Relaxed structures: HfPd

In HfPd, every Pd atom was replaced by Ag or Pt. Each began in the structure of HfPd, and the atoms and the lattice relaxed within its symmetry.

HfPd (P21/m), relaxed in r2SCAN (our DFT code):
{"group": "P2_1/m", "cell": {"a": 3.301, "b": 4.347, "c": 5.409, "beta": 107.73}, "sites": [["Hf", "2e", 0.1418, 0.25, 0.2842], ["Pd", "2e", 0.411, 0.25, 0.8218]]}

HfPd (P21/m), relaxed in vdW-DF2 (VASP):
{"group": "P2_1/m", "cell": {"a": 3.416, "b": 4.452, "c": 5.536, "beta": 107.92}, "sites": [["Hf", "2e", 0.1419, 0.25, 0.2845], ["Pd", "2e", 0.4083, 0.25, 0.8164]]}

HfPd (P21/m), relaxed in HSE06 (our DFT code):
{"group": "P2_1/m", "cell": {"a": 3.281, "b": 4.391, "c": 5.403, "beta": 107.55}, "sites": [["Hf", "2e", 0.1416, 0.25, 0.2838], ["Pd", "2e", 0.412, 0.25, 0.8237]]}

HfAg (started in P21/m), relaxed in PBEsol (our DFT code) (doubtful: it relaxed to a cell whose proportions differ from the given one's by over 8%):
{"group": "Cmcm", "cell": {"a": 3.097, "b": 11.221, "c": 4.398}, "sites": [["Ag", "4c", 0, 0.429, 0.75], ["Hf", "4c", 0, 0.1673, 0.75]]}

HfAg (P21/m), relaxed in HSE06 (our DFT code):
{"group": "P2_1/m", "cell": {"a": 3.211, "b": 4.463, "c": 5.824, "beta": 105.91}, "sites": [["Ag", "2e", 0.4278, 0.75, 0.8555], ["Hf", "2e", 0.167, 0.75, 0.334]]}

HfPt (P21/m), relaxed in r2SCAN (our DFT code):
{"group": "P2_1/m", "cell": {"a": 3.383, "b": 4.274, "c": 5.431, "beta": 108.13}, "sites": [["Hf", "2e", 0.1421, 0.25, 0.2843], ["Pt", "2e", 0.4073, 0.25, 0.8148]]}

HfPt (started in P21/m), relaxed in PBEsol (our DFT code) (doubtful: it relaxed to a cell whose proportions differ from the given one's by over 8%):
{"group": "Cmcm", "cell": {"a": 3.35, "b": 10.248, "c": 4.268}, "sites": [["Hf", "4c", 0, 0.1426, 0.75], ["Pt", "4c", 0, 0.4084, 0.75]]}

HfPt (P21/m), relaxed in vdW-DF2 (VASP):
{"group": "P2_1/m", "cell": {"a": 3.514, "b": 4.367, "c": 5.579, "beta": 108.37}, "sites": [["Hf", "2e", 0.1419, 0.25, 0.2841], ["Pt", "2e", 0.4037, 0.25, 0.8074]]}

HfAg (P21/m), held on the lattice of HfPd, relaxed in r2SCAN (our DFT code):
{"group": "P2_1/m", "cell": {"a": 3.3, "b": 4.347, "c": 5.41, "beta": 107.77}, "sites": [["Ag", "2e", 0.4236, 0.25, 0.8475], ["Hf", "2e", 0.159, 0.25, 0.318]]}

HfAg (P21/m), held on the lattice of HfPd, relaxed in PBEsol (our DFT code) (doubtful: it relaxed to a cell whose proportions differ from the given one's by over 8%):
{"group": "P2_1/m", "cell": {"a": 3.263, "b": 4.346, "c": 5.355, "beta": 107.62}, "sites": [["Ag", "2e", 0.4247, 0.75, 0.848], ["Hf", "2e", 0.1577, 0.75, 0.3163]]}

HfAg (P21/m), held on the lattice of HfPd, relaxed in vdW-DF2 (VASP):
{"group": "P2_1/m", "cell": {"a": 3.417, "b": 4.451, "c": 5.538, "beta": 107.97}, "sites": [["Ag", "2e", 0.4234, 0.25, 0.847], ["Hf", "2e", 0.1618, 0.25, 0.3236]]}

HfAg (P21/m), held on the lattice of HfPd, relaxed in HSE06 (our DFT code):
{"group": "P2_1/m", "cell": {"a": 3.281, "b": 4.391, "c": 5.404, "beta": 107.6}, "sites": [["Ag", "2e", 0.4242, 0.25, 0.8482], ["Hf", "2e", 0.1595, 0.25, 0.3194]]}
